Computed properties of NaLiB2F8 (Amm2)

The starting structure is that of NaBF4 (Cmcm), with half of the Na replaced by Li in one ordered arrangement.

How was it computed?
We optimised the atoms and lattice with plane-wave PBEsol in VASP, keeping the symmetry. We then ran the hybrid HSE06@PBE (GPAW) on the result. For comparison we relaxed it with the machine-learned potential PET-MAD-S 1.6.

Computing times, on virtual CPUs of a shared server
Method | k-points | One run
PBEsol (VASP) | 4×6×6 | not given
HSE06@PBE (GPAW) | 2×3×3 | 96 s on 2 CPUs
PET-MAD-S 1.6 | n/a | under 1 s on 1 CPU
One run is the wall time to compute the 12-atom cell from scratch, at fixed geometry with those k-points, plus any analysis of its bands, orbitals and charges, which differs between methods.

A machine-learned potential finds that this structure, once disturbed, distorts and gains at least 6 meV per atom. The HSE06@PBE k-mesh misses a band edge, which was reached by a step of 0.10 eV along the PBEsol bands.

What does the calculation predict?
Band gap (eV): PBEsol gives 8.10, HSE06@PBE gives 10.47
Formation energy (eV/atom): PBEsol gives −2.951, PET-MAD-S 1.6 gives −3.178
Volume per atom (Å³): PBEsol gives 11.35, PET-MAD-S 1.6 gives 10.95
Harmonic-mean electron mass (m_e): PBEsol gives 0.671

In PBEsol the gap is indirect; the valence edge is mainly F p; the conduction edge is mainly F s and Na s.

What is known of its stability?
At 0 K, PBEsol finds it unstable, with imaginary vibration at the zone centre (down to 92i cm⁻¹).

Where are the atoms?
The crystal is orthorhombic (Amm2). Its primitive cell in extended XYZ format, in Å:
12
Lattice="0 -6.5899 0 -3.1719 0 3.2591 -3.1719 0 -3.2591" pbc="T T T"
Li -2.576 0 0
B -1.034 -3.295 0
B -5.267 0 0
F -1.852 -2.14 0
F -4.402 -5.468 0
F -1.852 -4.45 0
F -4.402 -1.122 0
F -2.883 0 -2.101
F -3.372 -3.295 2.124
F -2.883 0 2.101
F -3.372 -3.295 -2.124
Na -4.169 -3.295 0